Crystal record: CaLaO4 (Cm)

The starting structure is a calculated one from the Alexandria database (agm005938259).

The geometry is from PBEsol (Quantum ESPRESSO, 40 Ry cutoff) under symmetry constraints. Single-point runs followed with HLE17 (VASP). Values from the machine-learned potential MACE-MPA-0 follow a separate relaxation.

Computing times, on virtual CPUs of a shared AMD EPYC server
Method | k-points | One run
PBEsol (Quantum ESPRESSO) | 12×12×6 | 2.6 min on 8 CPUs
r2SCAN (VASP) | 12×12×6 | not given
HLE17 (VASP) | 12×12×6 | not given
MACE-MPA-0 | n/a | under 1 s on 1 CPU
One run is the wall time to compute the 6-atom cell from scratch, at fixed geometry with those k-points, plus any analysis of its bands, orbitals and charges, which differs between methods.

HLE17 is the meta-GGA TPSS with its exchange raised by a quarter and its correlation halved, for band gaps. The density of states is a broadened average over interpolated bands, and can be 20% or more from the value at the Fermi level itself.

Formation energy (eV/atom): PBEsol gives −2.403, MACE-MPA-0 gives −2.571
Volume per atom (Å³): PBEsol gives 14.57, MACE-MPA-0 gives 15.65
Bulk modulus (GPa): MACE-MPA-0 gives 73
Density of states at E_F (states/eV per atom): PBEsol gives 0.99, HLE17 gives 1.19

It has no band gap in PBEsol, and the states at the Fermi level are mainly O p. The hybrid HSE06 in the program VASP has no result, as it failed a test of convergence.

At 0 K, MACE-MPA-0 finds no imaginary vibration in a supercell of 48 atoms.

The crystal is monoclinic (Cm). Its primitive cell in JSON:
{"lattice_angstrom": [[3.4021, -1.9949, -0.0173], [3.4021, 1.9949, -0.0173], [-0.7833, 0.0, 6.4448]], "species": ["O", "O", "O", "O", "Ca", "La"], "fractional": [[0.9634, 0.9634, 0.6411], [0.6598, 0.6598, 0.9289], [0.382, 0.382, 0.2195], [0.2316, 0.2316, 0.343], [0.0044, 0.0044, 0.0076], [0.6202, 0.6202, 0.5727]]}